Relaxed structures: Ta6Nb2CN3

One point defect at a time was put into Ta6Nb2CN3: Ta vacancy (site 2 of 3); Ta vacancy (site 3 of 3). The perfect cell has 24 atoms. Its lattice was held, and the atoms relaxed.

Ta6Nb2CN3 (P2/m), relaxed in r2SCAN+D3(BJ)-ATM:
{"group": "P2/m", "cell": {"a": 5.363, "b": 3.097, "c": 9.724, "beta": 90.06}, "sites": [["C", "1c", 0, 0, 0.5], ["N", "1a", 0, 0, 0], ["N", "1e", 0.5, 0.5, 0], ["N", "1h", 0.5, 0.5, 0.5], ["Nb", "2m", 0.3322, 0, 0.372], ["Ta", "2m", 0.333, 0, 0.8737], ["Ta", "2n", 0.1673, 0.5, 0.1264], ["Ta", "2n", 0.1683, 0.5, 0.6268]]}

A neutral Ta vacancy (site 2 of 3) in Ta6Nb2CN3 (P2/m), 24-atom cell, relaxed in r2SCAN:
23
Lattice="-5.3731 3.1034 0.0026 5.3731 3.1034 -0.0026 0.0047 3.1034 -9.7433" pbc="T T T"
N -2.677 4.655 -9.715
N -2.635 7.759 -9.741
Ta -1.77 6.222 -8.52
Ta 3.603 6.191 -8.523
Ta 0.887 7.759 -8.532
Nb 1.778 3.112 -6.133
Ta -0.902 4.655 -6.082
Ta 4.47 4.655 -6.148
Nb 1.778 6.198 -6.133
C 0 3.092 -4.865
N -2.695 4.655 -4.902
N 2.692 4.655 -4.867
C 0 6.218 -4.865
Nb -1.788 3.1 -3.627
Ta -4.466 4.655 -3.641
Ta 0.908 4.655 -3.626
Nb -1.788 6.21 -3.627
Ta -0.894 4.655 -1.312
Ta -0.87 1.552 -1.18
Ta -3.592 3.127 -1.174
Ta 1.781 3.08 -1.177
N -0.02 3.142 -0.001
N -0.02 6.169 -0.001

A neutral Ta vacancy (site 2 of 3) in Ta6Nb2CN3 (P2/m), 24-atom cell, relaxed in PBEsol:
23
Lattice="-5.3581 3.096 0.003 5.3581 3.096 -0.003 0.0054 3.096 -9.6578" pbc="T T T"
N -2.67 4.644 -9.632
N -0.01 6.22 -9.648
N -2.641 7.74 -9.644
N -0.01 9.26 -9.648
Ta -1.766 6.211 -8.463
Ta 3.592 6.173 -8.466
Ta 0.879 7.74 -8.471
Nb 1.782 3.101 -6.059
Ta 4.46 4.644 -6.088
Nb 1.782 6.187 -6.059
Ta -0.894 4.644 -6.031
N -2.684 4.644 -4.862
C 0.001 3.086 -4.824
N 2.687 4.644 -4.829
C 0.001 6.202 -4.824
Nb -1.786 3.094 -3.613
Ta -4.454 4.644 -3.61
Ta 0.904 4.644 -3.602
Nb -1.786 6.194 -3.613
Ta -0.892 4.644 -1.289
Ta -0.867 1.548 -1.164
Ta -3.582 3.119 -1.157
Ta 1.776 3.073 -1.16

A neutral Ta vacancy (site 2 of 3) in Ta6Nb2CN3 (P2/m), 24-atom cell, relaxed in r2SCAN+D3(BJ)-ATM:
23
Lattice="-5.3629 3.0968 0.0027 5.3629 3.0968 -0.0027 0.0049 3.0968 -9.7239" pbc="T T T"
N -2.671 4.645 -9.696
N -2.632 7.742 -9.719
Ta -1.766 6.209 -8.501
Ta 3.597 6.178 -8.504
Ta 0.886 7.742 -8.514
Nb 1.773 3.107 -6.124
Ta -0.899 4.645 -6.072
Ta 4.461 4.645 -6.137
Nb 1.773 6.183 -6.124
C 0 3.086 -4.855
N -2.691 4.645 -4.893
N 2.687 4.645 -4.857
C 0 6.204 -4.855
Nb -1.785 3.094 -3.619
Ta -4.457 4.645 -3.632
Ta 0.906 4.645 -3.618
Nb -1.785 6.196 -3.619
Ta -0.892 4.645 -1.309
Ta -0.868 1.548 -1.18
Ta -3.584 3.12 -1.174
Ta 1.779 3.074 -1.176
N -0.018 3.133 0
N -0.018 6.158 0

A neutral Ta vacancy (site 3 of 3) in Ta6Nb2CN3 (P2/m), 24-atom cell, relaxed in r2SCAN:
23
Lattice="-5.3731 3.1034 0.0026 5.3731 3.1034 -0.0026 0.0047 3.1034 -9.7433" pbc="T T T"
N 0.008 3.103 -9.717
N 2.668 4.69 -9.743
N 2.668 7.724 -9.743
Ta 0.909 4.673 -8.525
Ta 3.569 6.207 -8.527
Ta 0.909 7.741 -8.525
Nb 1.786 6.207 -6.169
Nb 1.806 3.103 -6.114
Ta 4.462 4.641 -6.105
Ta -0.911 4.669 -6.103
C -0.002 3.103 -4.908
N -2.689 4.64 -4.86
N 2.684 4.67 -4.863
C 0.014 6.207 -4.869
Nb -1.779 3.103 -3.629
Ta -4.472 4.653 -3.644
Ta 0.901 4.657 -3.647
Nb -1.779 6.207 -3.609
Ta 1.795 3.103 -1.31
Ta -0.908 1.574 -1.177
Ta -3.555 3.103 -1.175
Ta -0.908 4.633 -1.177
N 0.047 3.103 -0.002

A neutral Ta vacancy (site 3 of 3) in Ta6Nb2CN3 (P2/m), 24-atom cell, relaxed in PBEsol:
23
Lattice="-5.3581 3.096 0.003 5.3581 3.096 -0.003 0.0054 3.096 -9.6578" pbc="T T T"
N 0.009 3.096 -9.634
N 2.67 4.668 -9.648
N 0.042 6.192 -9.649
N 2.67 7.716 -9.648
Ta 0.911 4.665 -8.465
Ta 3.557 6.192 -8.471
Ta 0.911 7.719 -8.465
Ta 4.449 4.632 -6.051
Nb 1.782 6.192 -6.098
Nb 1.801 3.096 -6.043
Ta -0.909 4.656 -6.048
C -0.003 3.096 -4.863
N -2.683 4.629 -4.82
N 2.675 4.658 -4.823
C 0.012 6.192 -4.829
Nb -1.78 3.096 -3.611
Ta -4.461 4.642 -3.615
Ta 0.897 4.646 -3.618
Nb -1.779 6.192 -3.597
Ta 1.793 3.096 -1.287
Ta -0.904 1.571 -1.162
Ta -3.543 3.096 -1.157
Ta -0.904 4.621 -1.162

A neutral Ta vacancy (site 3 of 3) in Ta6Nb2CN3 (P2/m), 24-atom cell, relaxed in r2SCAN+D3(BJ)-ATM:
23
Lattice="-5.3629 3.0968 0.0027 5.3629 3.0968 -0.0027 0.0049 3.0968 -9.7239" pbc="T T T"
N 0.008 3.097 -9.697
N 2.665 4.677 -9.722
N 2.665 7.71 -9.722
Ta 0.907 4.663 -8.506
Ta 3.563 6.194 -8.508
Ta 0.907 7.724 -8.506
Nb 1.783 6.194 -6.157
Nb 1.804 3.097 -6.106
Ta 4.453 4.63 -6.096
Ta -0.909 4.66 -6.094
C -0.002 3.097 -4.9
N -2.685 4.631 -4.85
N 2.678 4.66 -4.853
C 0.013 6.194 -4.86
Nb -1.776 3.097 -3.621
Ta -4.464 4.644 -3.635
Ta 0.899 4.647 -3.638
Nb -1.777 6.194 -3.601
Ta 1.792 3.097 -1.307
Ta -0.906 1.571 -1.176
Ta -3.548 3.097 -1.175
Ta -0.906 4.623 -1.176
N 0.044 3.097 0
